Relaxed structures: K3SbTe4

A uniaxial stress strained K3SbTe4 along [11-20]. Positive strain is tensile. The atoms and the rest of the lattice relaxed, so that the only stress is the imposed one.

K3SbTe4 (R3c), -0.8% uniaxial strain along [11-20], relaxed in PBE (VASP):
{"group": "Cc", "cell": {"a": 12.234, "b": 12.257, "c": 8.67, "beta": 91.25}, "sites": [["K", "4a", 0.0061, 0.0063, 0.9783], ["K", "4a", 0.245, 0.2676, 0.9984], ["K", "4a", 0.4889, 0.0106, 0.0188], ["Sb", "4a", 0.2497, 0.2502, 0.4984], ["Te", "4a", 0.0636, 0.2512, 0.3117], ["Te", "4a", 0.245, 0.0712, 0.6933], ["Te", "4a", 0.2569, 0.4396, 0.6729], ["Te", "4a", 0.4332, 0.2395, 0.3167]]}

K3SbTe4 (R3c), -1.6% uniaxial strain along [11-20], relaxed in PBE (VASP):
{"group": "Cc", "cell": {"a": 12.305, "b": 12.158, "c": 8.676, "beta": 91.21}, "sites": [["K", "4a", 0.005, 0.005, 0.9817], ["K", "4a", 0.2449, 0.2655, 0.9974], ["K", "4a", 0.4903, 0.0093, 0.0221], ["Sb", "4a", 0.2497, 0.2504, 0.497], ["Te", "4a", 0.0644, 0.252, 0.3107], ["Te", "4a", 0.2449, 0.0695, 0.6909], ["Te", "4a", 0.2569, 0.4403, 0.6732], ["Te", "4a", 0.4324, 0.2404, 0.3155]]}

K3SbTe4 (R3c), -2.4% uniaxial strain along [11-20], relaxed in PBE (VASP):
{"group": "Cc", "cell": {"a": 12.379, "b": 12.059, "c": 8.682, "beta": 90.44}, "sites": [["K", "4a", 0.2471, 0.2533, 0.9965], ["K", "4a", 0.4968, 0.0022, 0.0266], ["K", "4a", 0.4997, 0.4995, 0.4847], ["Sb", "4a", 0.249, 0.2502, 0.4955], ["Te", "4a", 0.0651, 0.2554, 0.3113], ["Te", "4a", 0.2431, 0.0644, 0.6823], ["Te", "4a", 0.2558, 0.4379, 0.6787], ["Te", "4a", 0.432, 0.2434, 0.3128]]}

K3SbTe4 (R3c), -2.4% uniaxial strain along [11-20], other dimensions held, relaxed in PBE (VASP):
{"group": "Cc", "cell": {"a": 12.158, "b": 12.059, "c": 8.667, "beta": 91.32}, "sites": [["K", "4a", 0.0038, 0.0037, 0.9805], ["K", "4a", 0.2446, 0.2632, 0.9977], ["K", "4a", 0.4912, 0.0085, 0.0209], ["Sb", "4a", 0.2499, 0.2504, 0.4976], ["Te", "4a", 0.0627, 0.2528, 0.3102], ["Te", "4a", 0.2449, 0.0677, 0.6908], ["Te", "4a", 0.2572, 0.4409, 0.6757], ["Te", "4a", 0.4342, 0.2408, 0.3152]]}
